Computed properties of Ti4In2NO (P-3m1)

This crystal was derived from Ti4In2CO (P-3m1; itself made from Ti2AlN by substitution) by replacing C by N.

PBEsol: plane-wave DFT, gave the structure
MACE-MPA-0: machine-learned potential, relaxed for itself
r2SCAN: meta-GGA DFT, relaxed for itself

Computing times, on virtual CPUs of a shared Intel Xeon (Granite Rapids) server
Method | k-points | One run
PBEsol | 14×14×3 | 70 s on 1 CPU
r2SCAN | 14×14×3 | 69 s on 1 CPU
MACE-MPA-0 | n/a | under 1 s on 1 CPU
One run is the wall time to compute the 8-atom cell from scratch, at fixed geometry with those k-points, plus any analysis of its bands, orbitals and charges, which differs between methods.

The density of states is a broadened average over interpolated bands, and can be 20% or more from the value at the Fermi level itself.

Property | PBEsol | MACE-MPA-0 | r2SCAN
Formation energy (eV/atom) | −1.321 | −1.248 | −1.327
Volume per atom (Å³) | 14.01 | 14.53 | 14.27
Bulk modulus (GPa) | n/a | 137 | n/a
Density of states at E_F (states/eV per atom) | 0.71 | n/a | 0.62

It has no band gap in PBEsol, and the states at the Fermi level are mainly Ti d.

At 0 K, MACE-MPA-0 finds no imaginary vibration in a supercell of 32 atoms.

{"space_group": "P-3m1 (No. 164)", "abc_angstrom": [3.052, 3.052, 13.893], "angles": [90, 90, 120], "sites": [["N", "1a", 0, 0, 0], ["O", "1b", 0, 0, 0.5], ["Ti", "2d", 0.3333, 0.6667, 0.0794], ["Ti", "2d", 0.3333, 0.6667, 0.4183], ["In", "2d", 0.6667, 0.3333, 0.2499]]}